Crystal record: Co3RuSiGe (Pm)

This crystal was built from Co3NiSiGe (Pm; itself made from Co2Si by substitution) by replacing Ni by Ru.

Structure relaxed by PBE in a DFT program. Also run on that structure: r2SCAN. Relaxed separately: the machine-learned potential SevenNet-0.

Computing times, on virtual CPUs of a shared Intel Xeon (Granite Rapids) server
Method | k-points | One run
PBE | 7×9×5 | 2.3 min on 16 CPUs
r2SCAN | 7×9×5 | 4.7 min on 6 CPUs
SevenNet-0 | n/a | under 1 s on 1 CPU
One run is the wall time to compute the 12-atom cell from scratch, at fixed geometry with those k-points, plus any analysis of its bands, orbitals and charges, which differs between methods.

The density of states is a broadened average over interpolated bands, and can be 20% or more from the value at the Fermi level itself. The spins were started parallel, and another order may lie lower.

The crystal is monoclinic (Pm). Its primitive cell in POSCAR format:
Co3RuSiGe
1.0
-0.029 5.0689 0
0 0 -3.8262
-7.324 -0.0458 0
Si Co Ru Ge
2 6 2 2
Direct
0.1964 0 0.1034
0.8047 0.5 0.8867
0.8303 0.5 0.5675
0.1764 0 0.4229
0.3212 0.5 0.9443
0.4641 0.5 0.2786
0.0345 0 0.7894
0.9747 0.5 0.2179
0.6779 0 0.0649
0.5304 0 0.7206
0.7085 0 0.4016
0.281 0.5 0.6023

Formation energy (eV/atom): PBE gives −0.240, SevenNet-0 gives −0.283
Spin moment per atom (μB): PBE gives 0.13, r2SCAN gives 0.50
Volume per atom (Å³): PBE gives 11.84, SevenNet-0 gives 12.00
Bulk modulus (GPa): SevenNet-0 gives 187
Density of states within 0.4 eV of E_F (states/eV per atom): PBE gives 1.03, r2SCAN gives 0.80

It has no band gap in PBE, and the states at the Fermi level are mainly Co d.

At 0 K, SevenNet-0 finds no imaginary vibration in a supercell of 48 atoms.